Relaxed structures: Nb2CN

One point defect at a time was put into Nb2CN: N-on-C antisite; Nb vacancy (next to 3 C and 1 N). The perfect cell has 36 atoms. Its lattice was held, and the atoms relaxed.

A neutral N-on-C antisite in Nb2CN (P3m1), 36-atom cell, relaxed in PBEsol (VASP):
{"group": "R3m", "cell": {"a": 9.798, "c": 17.332}, "sites": [["C", "3a", 0, 0, 0.0651], ["C", "3a", 0, 0, 0.734], ["C", "18c", 0.002, 0.3311, 0.4008], ["N", "3a", 0, 0, 0.399], ["N", "9b", 0.1069, 0.5534, 0.2352], ["N", "9b", 0.109, 0.218, 0.2319], ["N", "9b", 0.1107, 0.5553, 0.5656], ["Nb", "3a", 0, 0, 0.2857], ["Nb", "3a", 0, 0, 0.6163], ["Nb", "3a", 0, 0, 0.9486], ["Nb", "9b", 0.1081, 0.2163, 0.453], ["Nb", "9b", 0.1106, 0.5553, 0.4494], ["Nb", "9b", 0.1107, 0.5554, 0.7824], ["Nb", "18c", 0.0001, 0.3305, 0.284]]}

A neutral Nb vacancy (next to 3 C and 1 N) in Nb2CN (P3m1), 36-atom cell, relaxed in PBEsol (VASP):
{"group": "R3m", "cell": {"a": 9.798, "c": 17.332}, "sites": [["C", "9b", 0.218, 0.109, 0.5109], ["C", "9b", 0.2198, 0.4396, 0.508], ["C", "9b", 0.2202, 0.4405, 0.8472], ["N", "3a", 0, 0, 0.035], ["N", "3a", 0, 0, 0.3396], ["N", "3a", 0, 0, 0.6882], ["N", "18c", 0.0066, 0.339, 0.6759], ["Nb", "3a", 0, 0, 0.225], ["Nb", "3a", 0, 0, 0.5685], ["Nb", "9b", 0.2168, 0.4337, 0.392], ["Nb", "9b", 0.2179, 0.1089, 0.3944], ["Nb", "9b", 0.221, 0.442, 0.7304], ["Nb", "18c", 0.0008, 0.3404, 0.2257]]}
